Relaxed structures: MgLa14Bi

One point defect at a time was put into MgLa14Bi: La vacancy (site 2 of 5); La vacancy (site 4 of 5); La vacancy (site 5 of 5). The perfect cell has 32 atoms. Its lattice was held, and the atoms relaxed.

MgLa14Bi (P4/mmm), relaxed in r2SCAN:
{"group": "P4/mmm", "cell": {"a": 7.242, "c": 10.687}, "sites": [["Bi", "1d", 0.5, 0.5, 0.5], ["La", "1a", 0, 0, 0], ["La", "1c", 0.5, 0.5, 0], ["La", "2e", 0, 0.5, 0.5], ["La", "2f", 0, 0.5, 0], ["La", "8r", 0.2502, 0.2502, 0.2565], ["Mg", "1b", 0, 0, 0.5]]}

MgLa14Bi (P4/mmm), relaxed in PBEsol:
{"group": "P4/mmm", "cell": {"a": 7.1, "c": 10.313}, "sites": [["Bi", "1d", 0.5, 0.5, 0.5], ["La", "1a", 0, 0, 0], ["La", "1c", 0.5, 0.5, 0], ["La", "2e", 0, 0.5, 0.5], ["La", "2f", 0, 0.5, 0], ["La", "8r", 0.2518, 0.2518, 0.2533], ["Mg", "1b", 0, 0, 0.5]]}

A neutral La vacancy (site 2 of 5) in MgLa14Bi (P4/mmm), 32-atom cell, relaxed in r2SCAN:
{"group": "I4/mmm", "cell": {"a": 10.242, "c": 21.373}, "sites": [["Bi", "4e", 0, 0, 0.249], ["La", "2b", 0, 0, 0.5], ["La", "4c", 0, 0.5, 0], ["La", "8f", 0.25, 0.25, 0.25], ["La", "8h", 0.2206, 0.2206, 0], ["La", "16n", 0, 0.2484, 0.3737], ["La", "16n", 0, 0.2643, 0.1313], ["Mg", "4d", 0, 0.5, 0.25]]}

A neutral La vacancy (site 2 of 5) in MgLa14Bi (P4/mmm), 32-atom cell, relaxed in PBEsol:
{"group": "I4/mmm", "cell": {"a": 10.041, "c": 20.625}, "sites": [["Bi", "4e", 0, 0, 0.2488], ["La", "2b", 0, 0, 0.5], ["La", "4c", 0, 0.5, 0], ["La", "8f", 0.25, 0.25, 0.25], ["La", "8h", 0.2386, 0.2386, 0], ["La", "16n", 0, 0.2493, 0.3728], ["La", "16n", 0, 0.2511, 0.126], ["Mg", "4d", 0, 0.5, 0.25]]}

A neutral La vacancy (site 4 of 5) in MgLa14Bi (P4/mmm), 32-atom cell, relaxed in r2SCAN:
{"group": "Fmmm", "cell": {"a": 14.485, "b": 14.485, "c": 21.373}, "sites": [["Bi", "8c", 0, 0.25, 0.25], ["La", "4b", 0, 0, 0.5], ["La", "8e", 0.25, 0.25, 0], ["La", "8f", 0.25, 0.25, 0.25], ["La", "8g", 0.2151, 0, 0], ["La", "8h", 0, 0.2132, 0], ["La", "8i", 0, 0, 0.2522], ["La", "32p", 0.1221, 0.1238, 0.1319], ["La", "32p", 0.1243, 0.1259, 0.374], ["Mg", "8d", 0.25, 0, 0.25]]}

A neutral La vacancy (site 4 of 5) in MgLa14Bi (P4/mmm), 32-atom cell, relaxed in PBEsol:
{"group": "Fmmm", "cell": {"a": 14.199, "b": 14.199, "c": 20.625}, "sites": [["Bi", "8c", 0, 0.25, 0.25], ["La", "4b", 0, 0, 0.5], ["La", "8e", 0.25, 0.25, 0], ["La", "8f", 0.25, 0.25, 0.25], ["La", "8g", 0.2408, 0, 0], ["La", "8h", 0, 0.2384, 0], ["La", "8i", 0, 0, 0.2514], ["La", "32p", 0.1201, 0.1242, 0.1268], ["La", "32p", 0.1257, 0.1278, 0.3732], ["Mg", "8d", 0.25, 0, 0.25]]}

A neutral La vacancy (site 5 of 5) in MgLa14Bi (P4/mmm), 32-atom cell, relaxed in r2SCAN:
31
Lattice="-7.2423 7.2423 0 -7.2423 -7.2423 0 7.2423 0 10.6866" pbc="T T T"
La -10.689 -3.446 0.034
La -6.953 -3.92 0.084
La -7.515 -0.273 0.091
La -11.162 0.29 0.084
La -3.829 0.181 0.215
La -7.062 3.413 0.215
La -9.088 -1.845 2.586
La -1.814 -1.814 2.566
La -5.374 -2.089 2.788
La -1.51 1.725 2.814
La -5.452 1.79 2.776
La -9.331 1.869 2.788
La -5.518 5.732 2.814
La -3.668 -7.147 5.211
La -7.147 -3.668 5.211
Mg -7.268 -0.026 5.208
Bi -3.584 3.658 5.202
La 0.024 -3.485 5.332
La -3.485 0.024 5.332
Bi -3.555 -3.555 5.471
Mg -0.02 -0.02 5.542
La -5.463 1.779 7.668
La -1.827 5.415 7.739
La -1.848 -5.454 7.959
La -5.454 -1.848 7.959
La 1.887 -1.811 7.968
La -1.811 1.887 7.968
La -1.831 -1.831 8.131
La 1.811 1.811 8.067
La -0.346 6.896 10.517
La -3.306 3.936 10.563

A neutral La vacancy (site 5 of 5) in MgLa14Bi (P4/mmm), 32-atom cell, relaxed in PBEsol:
31
Lattice="-7.0997 7.0997 0 -7.0997 -7.0997 0 7.0997 0 10.3127" pbc="T T T"
La -7.015 -3.62 0.014
La -10.59 -3.49 0.024
La -10.719 0.085 0.014
La -7.187 -0.087 0.076
La -3.588 0.034 0.097
La -7.066 3.512 0.097
La -5.297 -1.981 2.636
La -8.887 -1.787 2.576
La -1.784 -1.784 2.593
La -9.081 1.803 2.636
La -5.319 1.781 2.591
La -1.614 1.769 2.656
La -5.331 5.486 2.656
La -3.618 -7.017 5.09
La -7.017 -3.618 5.09
Mg -7.117 -0.017 5.086
La -3.537 0.02 5.143
La -7.08 3.562 5.143
Bi -3.527 3.572 5.081
Bi -3.515 -3.515 5.215
Mg -0.035 -0.035 5.27
La -5.318 1.782 7.589
La -1.786 5.314 7.612
La -1.808 -5.316 7.709
La -5.316 -1.808 7.709
La 1.814 -1.781 7.721
La -1.781 1.814 7.721
La -1.789 -1.789 7.772
La 1.787 1.787 7.78
La -3.423 3.677 10.203
La -0.142 6.958 10.167
